K2PtSeS (Pmmn)

This crystal was built from K2PtS2 (Immm) by making a 2 + 2 superlattice of S and Se (001) planes.

How was it computed?
The geometry is from LDA (VASP, 450 eV cutoff) under symmetry constraints. Single-point runs followed with the hybrid HSE06@PBE (GPAW).

Computing times, on virtual CPUs of a shared server
Method | k-points | One run
LDA (VASP) | 5×3×1 | not given
HSE06@PBE (GPAW) | 3×2×1 | 2.5 min on 6 CPUs
One run is the wall time to compute the 20-atom cell from scratch, at fixed geometry with those k-points, plus any analysis of its bands, orbitals and charges, which differs between methods.

The HSE06@PBE k-mesh misses a band edge, which was reached by a step of 0.18 eV along the LDA bands. Spin-orbit coupling is left out of the properties listed below, though the crystal holds Pt. The formation energy's elemental references include the S8 molecule.

Where are the atoms?
The crystal is orthorhombic (Pmmn). Its primitive cell in extended XYZ format, in Å:
20
Lattice="0 -3.6522 0 -7.0019 0 0 0 0 -18.6681" pbc="T T T"
Se -5.376 -1.826 -0.067
Se -1.875 0 -13.934
Se -1.626 -1.826 -0.067
Se -5.127 0 -13.934
S -5.503 -1.826 -9.262
S -2.002 0 -4.74
S -1.499 -1.826 -9.262
S -5 0 -4.74
K -3.501 0 -16.778
K -3.501 0 -7.546
K 0 -1.826 -2.951
K 0 -1.826 -12.033
K 0 -1.826 -15.891
K 0 -1.826 -6.455
K -3.501 0 -1.968
K -3.501 0 -11.05
Pt 0 0 -0.07
Pt 0 0 -9.26
Pt -3.501 -1.826 -4.741
Pt -3.501 -1.826 -13.931

What is known of its stability?
At 0 K, the machine-learned potential PET-MAD-S 1.6 finds no imaginary vibration in a supercell of 40 atoms.

What does the calculation predict?
Property | Method and value
Band gap (eV) | LDA gives 0.87, HSE06@PBE gives 2.10
Formation energy (eV/atom) | LDA gives −0.994
Volume per atom (Å³) | LDA gives 23.87

In LDA the gap is indirect; the valence edge is mainly Pt d and Se p. Local-orbital PBE in the program CP2K disagrees on the volume per atom, giving 26.61 Å³. The machine-learned potential PET-MAD-S 1.6 disagrees on the volume per atom, giving 25.66 Å³.